Relaxed structures: YNiIn

In YNiIn, one Y atom in 9 was replaced by Sc, Ti or Hf. All runs used one cell of 27 atoms, in which the atoms and the lattice relaxed.

YNiIn (P31m), relaxed in r2SCAN:
{"group": "P31m", "cell": {"a": 7.437, "c": 3.758}, "sites": [["In", "3c", 0, 0.7466, 0.5002], ["Ni", "1a", 0, 0, 0.0004], ["Ni", "2b", "1/3", "2/3", 0.4996], ["Y", "3c", 0, 0.4115, 0]]}

YNiIn (P31m), relaxed in PBEsol:
{"group": "P31m", "cell": {"a": 7.34, "c": 3.749}, "sites": [["In", "3c", 0, 0.2541, 0.4997], ["Ni", "1a", 0, 0, 0.9994], ["Ni", "2b", "1/3", "2/3", 0.5007], ["Y", "3c", 0, 0.5892, 0]]}

YNiIn (P31m), relaxed in HSE03:
{"group": "P31m", "cell": {"a": 7.484, "c": 3.726}, "sites": [["In", "3c", 0, 0.7475, 0.5004], ["Ni", "1a", 0, 0, 0.0009], ["Ni", "2b", "1/3", "2/3", 0.4992], ["Y", "3c", 0, 0.4127, 0.9999]]}

YNiIn (P31m), relaxed in HSE06:
{"group": "P31m", "cell": {"a": 7.488, "c": 3.712}, "sites": [["In", "3c", 0, 0.2525, 0.4996], ["Ni", "1a", 0, 0, 0.999], ["Ni", "2b", "1/3", "2/3", 0.5009], ["Y", "3c", 0, 0.5871, 0.0001]]}

Sc substituting for Y in YNiIn (P31m), 1 in 9, relaxed in r2SCAN:
27
Lattice="-7.428 0 -3.7249 3.7138 6.4217 -3.7245 3.7138 -6.4217 -3.7245" pbc="T T T"
Y 3.055 0 -7.48
Y -1.518 -2.618 -7.441
Ni -0.02 0 -7.439
Y -1.518 2.618 -7.441
Ni -0.018 -4.32 -5.673
Ni -0.018 4.32 -5.673
In -2.762 -4.812 -5.629
Ni 3.72 -2.133 -5.582
In 0.946 -1.618 -5.578
In 5.542 0 -5.6
In 0.946 1.618 -5.578
Ni 3.72 2.133 -5.582
In -2.762 4.812 -5.629
Ni -3.719 -2.108 -5.509
In -1.91 0 -5.491
Ni -3.719 2.108 -5.509
Y 2.174 -3.783 -3.734
Y -1.514 -2.665 -3.724
Sc -4.404 0 -3.728
Ni 0.046 0 -3.696
Y 3.082 0 -3.689
Y -1.514 2.665 -3.724
Y 2.174 3.783 -3.734
In -1.929 0 -1.945
In 0.974 -1.624 -1.828
In 0.974 1.624 -1.828
Ni -0.033 0 -0.037

Sc substituting for Y in YNiIn (P31m), 1 in 9, relaxed in PBEsol:
27
Lattice="-7.3469 0 -3.7017 3.6731 6.354 -3.7009 3.6731 -6.354 -3.7009" pbc="T T T"
Y -1.502 -2.587 -7.393
Ni -0.023 0 -7.387
Y 3.017 0 -7.43
Y -1.502 2.587 -7.393
In -2.732 -4.756 -5.59
Ni -0.017 -4.269 -5.634
In 5.476 0 -5.565
Ni -0.017 4.269 -5.634
In -2.732 4.756 -5.59
Ni -3.677 -2.093 -5.476
Ni 3.679 -2.112 -5.547
In 0.94 -1.609 -5.542
In -1.897 0 -5.458
In 0.94 1.609 -5.542
Ni -3.677 2.093 -5.476
Ni 3.679 2.112 -5.547
Y 2.154 -3.748 -3.711
Y -1.495 -2.634 -3.701
Sc -4.362 0 -3.705
Ni 0.043 0 -3.673
Y 3.045 0 -3.667
Y -1.495 2.634 -3.701
Y 2.154 3.748 -3.711
In -1.915 0 -1.931
In 0.967 -1.616 -1.821
In 0.967 1.616 -1.821
Ni -0.03 0 -0.041

Sc substituting for Y in YNiIn (P31m), 1 in 9, relaxed in HSE03:
27
Lattice="-7.4672 0 -3.6996 3.7334 6.4616 -3.6992 3.7334 -6.4616 -3.6992" pbc="T T T"
Y -1.53 -2.643 -7.393
Ni -0.018 0 -7.39
Y 3.08 0 -7.43
Y -1.53 2.643 -7.393
In -2.78 -4.847 -5.593
Ni -0.016 -4.344 -5.631
In 5.575 0 -5.561
Ni -0.016 4.344 -5.631
In -2.78 4.847 -5.593
Ni -3.737 -2.121 -5.474
Ni 3.74 -2.147 -5.543
In 0.948 -1.624 -5.539
In -1.911 0 -5.458
In 0.948 1.624 -5.539
Ni -3.737 2.121 -5.474
Ni 3.74 2.147 -5.543
Y 2.178 -3.798 -3.707
Y -1.53 -2.688 -3.699
Sc -4.411 0 -3.703
Ni 0.046 0 -3.673
Y 3.106 0 -3.662
Y -1.53 2.688 -3.699
Y 2.178 3.798 -3.707
In -1.93 0 -1.929
In 0.973 -1.627 -1.815
In 0.973 1.627 -1.815
Ni -0.036 0 -0.033

Sc substituting for Y in YNiIn (P31m), 1 in 9, relaxed in HSE06:
27
Lattice="-7.4702 0 -3.687 3.7349 6.4652 -3.6867 3.7349 -6.4652 -3.6867" pbc="T T T"
Y -1.53 -2.644 -7.368
Ni -0.017 0 -7.366
Y 3.081 0 -7.406
Y -1.53 2.644 -7.368
In -2.78 -4.849 -5.576
Ni -0.016 -4.347 -5.612
Ni -0.016 4.347 -5.612
In -2.78 4.849 -5.576
Ni -3.737 -2.122 -5.455
Ni 3.741 -2.148 -5.524
In 0.948 -1.625 -5.519
In 5.577 0 -5.543
In 0.948 1.625 -5.519
Ni -3.737 2.122 -5.455
Ni 3.741 2.148 -5.524
In -1.911 0 -5.438
Y 2.177 -3.798 -3.694
Y -1.531 -2.691 -3.686
Sc -4.411 0 -3.691
Ni 0.047 0 -3.659
Y -1.531 2.691 -3.686
Y 2.177 3.798 -3.694
Y 3.109 0 -3.649
In -1.931 0 -1.923
In 0.974 -1.628 -1.808
In 0.974 1.628 -1.808
Ni -0.038 0 -0.034

Ti substituting for Y in YNiIn (P31m), 1 in 9, relaxed in r2SCAN:
27
Lattice="-7.4509 0 -3.6805 3.7254 6.4112 -3.6806 3.7254 -6.4112 -3.6806" pbc="T T T"
Ni -0.03 0 -7.35
Y 3.06 0 -7.419
Y -1.522 -2.569 -7.344
Y -1.522 2.569 -7.344
Ni -0.053 -4.394 -5.752
Ni -0.053 4.394 -5.752
In -2.766 -4.816 -5.607
In -2.766 4.816 -5.607
Ni 3.731 -2.127 -5.508
In 0.957 -1.615 -5.512
In 5.543 0 -5.546
In 0.957 1.615 -5.512
Ni 3.731 2.127 -5.508
In -1.921 0 -5.352
Ni -3.75 -2.026 -5.305
Ni -3.75 2.026 -5.305
Y 2.167 -3.777 -3.695
Y -1.48 -2.696 -3.685
Ti -4.394 0 -3.681
Y -1.48 2.696 -3.685
Y 2.167 3.777 -3.695
Ni 0.093 0 -3.628
Y 3.103 0 -3.615
In -1.956 0 -1.987
In 1.005 -1.622 -1.762
In 1.005 1.622 -1.762
Ni -0.08 0 -0.065

Ti substituting for Y in YNiIn (P31m), 1 in 9, relaxed in PBEsol:
27
Lattice="-7.3748 0 -3.654 3.6867 6.3437 -3.6527 3.6867 -6.3437 -3.6527" pbc="T T T"
Y 3.026 0 -7.364
Y -1.512 -2.538 -7.286
Ni -0.04 0 -7.293
Y -1.512 2.538 -7.286
Ni -0.047 -4.332 -5.702
Ni -0.047 4.332 -5.702
In -2.738 -4.757 -5.557
In -2.738 4.757 -5.557
Ni 3.692 -2.106 -5.467
In 0.951 -1.607 -5.476
In 5.476 0 -5.505
In 0.951 1.607 -5.476
Ni 3.692 2.106 -5.467
Ni -3.709 -2.023 -5.271
In -1.913 0 -5.315
Ni -3.709 2.023 -5.271
Y 2.149 -3.741 -3.668
Y -1.457 -2.664 -3.66
Ti -4.357 0 -3.653
Y -1.457 2.664 -3.66
Y 2.149 3.741 -3.668
Ni 0.089 0 -3.606
Y 3.066 0 -3.59
In -1.94 0 -1.967
In 0.998 -1.611 -1.753
In 0.998 1.611 -1.753
Ni -0.075 0 -0.061

Ti substituting for Y in YNiIn (P31m), 1 in 9, relaxed in HSE03:
27
Lattice="-7.467 0 -3.6646 3.7349 6.4415 -3.6676 3.7349 -6.4415 -3.6676" pbc="T T T"
Y 3.074 0 -7.391
Y -1.527 -2.588 -7.321
Ni -0.024 0 -7.326
Y -1.527 2.588 -7.321
Ni -0.051 -4.411 -5.722
Ni -0.051 4.411 -5.722
In -2.77 -4.844 -5.593
In -2.77 4.844 -5.593
Ni 3.742 -2.14 -5.486
In 0.954 -1.621 -5.489
In 5.558 0 -5.525
In 0.954 1.621 -5.489
Ni 3.742 2.14 -5.486
Ni -3.753 -2.039 -5.293
In -1.914 0 -5.336
Ni -3.753 2.039 -5.293
Y 2.163 -3.789 -3.678
Y -1.49 -2.717 -3.671
Ti -4.379 0 -3.663
Y -1.49 2.717 -3.671
Y 2.163 3.789 -3.678
Ni 0.098 0 -3.614
Y 3.117 0 -3.599
In -1.954 0 -1.978
In 1.002 -1.62 -1.75
In 1.002 1.62 -1.75
Ni -0.087 0 -0.061

Ti substituting for Y in YNiIn (P31m), 1 in 9, relaxed in HSE06:
27
Lattice="-7.4649 0 -3.6537 3.7353 6.4418 -3.6596 3.7353 -6.4418 -3.6596" pbc="T T T"
Y 3.077 0 -7.373
Y -1.526 -2.59 -7.303
Ni -0.021 0 -7.307
Y -1.526 2.59 -7.303
Ni -0.05 -4.411 -5.708
Ni -0.05 4.411 -5.708
In -2.768 -4.844 -5.579
In -2.768 4.844 -5.579
Ni 3.743 -2.14 -5.474
In 0.955 -1.623 -5.475
In 5.56 0 -5.512
In 0.955 1.623 -5.475
Ni 3.743 2.14 -5.474
Ni -3.75 -2.039 -5.281
In -1.911 0 -5.323
Ni -3.75 2.039 -5.281
Y 2.162 -3.789 -3.669
Y -1.489 -2.716 -3.661
Ti -4.376 0 -3.651
Y -1.489 2.716 -3.661
Y 2.162 3.789 -3.669
Ni 0.101 0 -3.606
Y 3.118 0 -3.59
In -1.953 0 -1.974
In 1.003 -1.618 -1.745
In 1.003 1.618 -1.745
Ni -0.088 0 -0.061

Hf substituting for Y in YNiIn (P31m), 1 in 9, relaxed in r2SCAN:
27
Lattice="-7.444 0 -3.707 3.7216 6.4168 -3.7062 3.7216 -6.4168 -3.7062" pbc="T T T"
Y 3.062 0 -7.456
Y -1.534 -2.606 -7.401
Ni -0.033 0 -7.396
Y -1.534 2.606 -7.401
Ni -0.039 -4.372 -5.718
Ni -0.039 4.372 -5.718
In -2.777 -4.797 -5.592
Ni 3.727 -2.135 -5.558
In 0.953 -1.629 -5.561
In 5.551 0 -5.585
In 0.953 1.629 -5.561
Ni 3.727 2.135 -5.558
In -2.777 4.797 -5.592
In -1.909 0 -5.453
Ni -3.749 -2.053 -5.403
Ni -3.749 2.053 -5.403
Y 2.178 -3.781 -3.718
Y -1.501 -2.666 -3.708
Hf -4.411 0 -3.702
Ni 0.07 0 -3.688
Y 3.092 0 -3.668
Y -1.501 2.666 -3.708
Y 2.178 3.781 -3.718
In -1.912 0 -1.936
In 0.977 -1.629 -1.819
In 0.977 1.629 -1.819
Ni 0.007 0 -0.032

Hf substituting for Y in YNiIn (P31m), 1 in 9, relaxed in PBEsol:
27
Lattice="-7.3659 0 -3.6831 3.6824 6.3496 -3.682 3.6824 -6.3496 -3.682" pbc="T T T"
Y -1.521 -2.576 -7.35
Y 3.026 0 -7.406
Y -1.521 2.576 -7.35
Ni -0.037 0 -7.345
Ni -0.035 -4.315 -5.674
Ni -0.035 4.315 -5.674
In 5.487 0 -5.55
In -2.75 -4.738 -5.548
Ni 3.687 -2.112 -5.524
In 0.946 -1.621 -5.526
In 0.946 1.621 -5.526
Ni 3.687 2.112 -5.524
In -2.75 4.738 -5.548
Ni -3.708 -2.044 -5.374
In -1.897 0 -5.42
Ni -3.708 2.044 -5.374
Y 2.16 -3.746 -3.695
Y -1.48 -2.635 -3.685
Hf -4.372 0 -3.677
Ni 0.066 0 -3.667
Y -1.48 2.635 -3.685
Y 2.16 3.746 -3.695
Y 3.055 0 -3.648
In -1.896 0 -1.918
In 0.969 -1.621 -1.813
In 0.969 1.621 -1.813
Ni 0.015 0 -0.031

Hf substituting for Y in YNiIn (P31m), 1 in 9, relaxed in HSE03:
27
Lattice="-7.472 0 -3.6886 3.736 6.4509 -3.6886 3.736 -6.4509 -3.6886" pbc="T T T"
Y -1.541 -2.628 -7.371
Ni -0.028 0 -7.367
Y 3.081 0 -7.42
Y -1.541 2.628 -7.371
Ni -0.036 -4.388 -5.68
Ni -0.036 4.388 -5.68
In -2.786 -4.828 -5.573
In 5.573 0 -5.556
In -2.786 4.828 -5.573
Ni 3.741 -2.149 -5.53
In 0.951 -1.633 -5.532
In 0.951 1.633 -5.532
Ni 3.741 2.149 -5.53
Ni -3.758 -2.069 -5.388
In -1.903 0 -5.434
Ni -3.758 2.069 -5.388
Y 2.178 -3.792 -3.696
Y -1.513 -2.687 -3.689
Hf -4.402 0 -3.685
Ni 0.068 0 -3.668
Y -1.513 2.687 -3.689
Y 2.178 3.792 -3.696
Y 3.109 0 -3.649
In -1.913 0 -1.921
In 0.975 -1.628 -1.804
In 0.975 1.628 -1.804
Ni -0.007 0 -0.028

Hf substituting for Y in YNiIn (P31m), 1 in 9, relaxed in HSE06:
27
Lattice="-7.4709 0 -3.6783 3.7359 6.4525 -3.6792 3.7359 -6.4525 -3.6792" pbc="T T T"
Y -1.54 -2.63 -7.352
Y 3.083 0 -7.4
Y -1.54 2.63 -7.352
Ni -0.027 0 -7.348
Ni -0.036 -4.387 -5.664
Ni -0.036 4.387 -5.664
In -2.785 -4.829 -5.56
In -2.785 4.829 -5.56
Ni 3.741 -2.15 -5.515
In 0.95 -1.634 -5.517
In 5.573 0 -5.542
In 0.95 1.634 -5.517
Ni 3.741 2.15 -5.515
Ni -3.756 -2.07 -5.375
In -1.901 0 -5.421
Ni -3.756 2.07 -5.375
Y 2.176 -3.792 -3.686
Y -1.513 -2.688 -3.679
Hf -4.399 0 -3.675
Ni 0.069 0 -3.659
Y -1.513 2.688 -3.679
Y 2.176 3.792 -3.686
Y 3.109 0 -3.64
In -1.912 0 -1.916
In 0.975 -1.627 -1.798
In 0.975 1.627 -1.798
Ni -0.01 0 -0.027
